Computed properties of Rh5Pt3 (I-4m2)

Rh5Pt3 was modelled from Co5Pt3 (I-4m2) by replacing Co by Rh.

Method
Structure relaxed by r2SCAN in the program VASP. Relaxed separately: PBEsol (VASP) and the machine-learned potential MACE-MPA-0.

Computing times, on virtual CPUs of a shared Intel Xeon server
Method | k-points | One run
r2SCAN (VASP) | 10×10×10 | not given
PBEsol (VASP) | 10×10×10 | not given
RPA@PBEsol (VASP) | n/a | not given
MACE-MPA-0 | n/a | under 1 s on 1 CPU
PBEsol+DMFT (w2dynamics) | 10×10×10 | 15 min on 16 CPUs
One run is the wall time to compute the 8-atom cell from scratch, at fixed geometry with those k-points, plus any analysis of its bands, orbitals and charges, which differs between methods. The RPA's time for a cell covers about twenty starts of its program, on the primitive cell and several k-meshes, which count as one run. DMFT's k-points and times are for primitive cells, which can have fewer atoms, and one run covers its bands and all the iterations of its loop.

The density of states is a broadened average over interpolated bands, and can be 20% or more from the value at the Fermi level itself.

Structure
The crystal is tetragonal (I-4m2). Its primitive cell in POSCAR format:
Rh5Pt3
1.0
-3.855 0 0
0 3.855 0
1.9275 -1.9275 -7.7229
Rh Pt
5 3
Direct
0 0 0
0.7496 0.7496 0.4993
0.2504 0.2504 0.5007
0.3735 0.8735 0.7469
0.1265 0.6265 0.2531
0.5 0.5 0
0.8726 0.3726 0.7452
0.6274 0.1274 0.2548

Properties
Property | Method and value
Formation energy (eV/atom) | r2SCAN gives −0.023, PBEsol gives −0.020, MACE-MPA-0 gives −0.022
Volume per atom (Å³) | r2SCAN gives 14.35, PBEsol gives 14.05, MACE-MPA-0 gives 14.64
Bulk modulus (GPa) | MACE-MPA-0 gives 264
Density of states at E_F (states/eV per atom) | r2SCAN gives 1.58, PBEsol gives 1.59

It has no band gap in r2SCAN, and the states at the Fermi level are mainly Rh d and Pt d. Dynamical mean-field theory (PBEsol+DMFT in w2dynamics; U = 4.5 eV and J = 0.67 eV on Rh d) describes the paramagnet at 600 K. Such results depend on U and J. The paramagnet is a Fermi liquid. It has a mass enhancement of 1.2 and no large unscreened d moment.

Stability
At 0 K, MACE-MPA-0 finds no imaginary vibration in a supercell of 32 atoms. The RPA's numerical error is about 5 meV per atom in a crystal with a clear gap and 15 in one without (40 in a magnetic metal), or at times three times that, so it doesn't resolve smaller differences. In RPA@PBEsol (VASP), at the r2SCAN geometry and so with some strain energy, this crystal's formation energy from the elements is −0.039 eV/atom.